Relaxed structures: Mg4Y3Cu2

The outermost plane of Y on both faces of a (001) film of Mg4Y3Cu2 was replaced by Sc, La or Lu. The film has 9 atoms in its cell. They relaxed, at the in-plane lattice that an earlier step gave it.

A (001) film of Mg4Y3Cu2, about 8 Å thick (on the ordered crystal's own axes), relaxed in PBEsol (VASP):
9
Lattice="3.5457 0 0 -1.7729 7.7274 0 0 0 18.7851" pbc="T T F"
Y 1.773 4.837 6.676
Mg 1.773 0.044 6.774
Mg 0 2.386 8.266
Cu 0 5.011 8.722
Y 1.773 7.056 9.393
Cu 1.773 1.374 10.063
Mg 1.773 3.999 10.519
Mg 0 6.341 12.011
Y 0 1.548 12.109

A (001) film of Mg4Y3Cu2, about 8 Å thick (on the ordered crystal's own axes), with Sc for the outermost Y, relaxed in PBEsol (VASP):
9
Lattice="3.5457 0 0 -1.7729 7.7274 0 0 0 18.4347" pbc="T T F"
Mg 0 7.627 6.605
Sc 1.773 4.83 6.737
Mg 0 2.388 8.064
Cu 0 5.003 8.569
Y 1.773 7.056 9.217
Cu 1.773 1.382 9.866
Mg 1.773 3.997 10.371
Sc 0 1.555 11.697
Mg 0 6.486 11.83

A (001) film of Mg4Y3Cu2, about 8 Å thick (on the ordered crystal's own axes), with La for the outermost Y, relaxed in PBEsol (VASP):
9
Lattice="3.5457 0 0 -1.7729 7.7274 0 0 0 18.4347" pbc="T T F"
La 1.773 4.82 6.301
Mg 1.773 0.166 6.609
Mg 0 2.389 8.16
Cu 0 5.022 8.481
Y 1.773 7.056 9.217
Cu 1.773 1.364 9.954
Mg 1.773 3.996 10.275
Mg 0 6.219 11.825
La 0 1.565 12.134

A (001) film of Mg4Y3Cu2, about 8 Å thick (on the ordered crystal's own axes), with Lu for the outermost Y, relaxed in PBEsol (VASP):
9
Lattice="3.5457 0 0 -1.7729 7.7274 0 0 0 18.4347" pbc="T T F"
Lu 1.773 4.823 6.579
Mg 0 7.711 6.597
Mg 0 2.378 8.075
Cu 0 5.005 8.557
Y 1.773 7.056 9.217
Cu 1.773 1.38 9.877
Mg 1.773 4.007 10.359
Mg 0 6.402 11.838
Lu 0 1.563 11.856
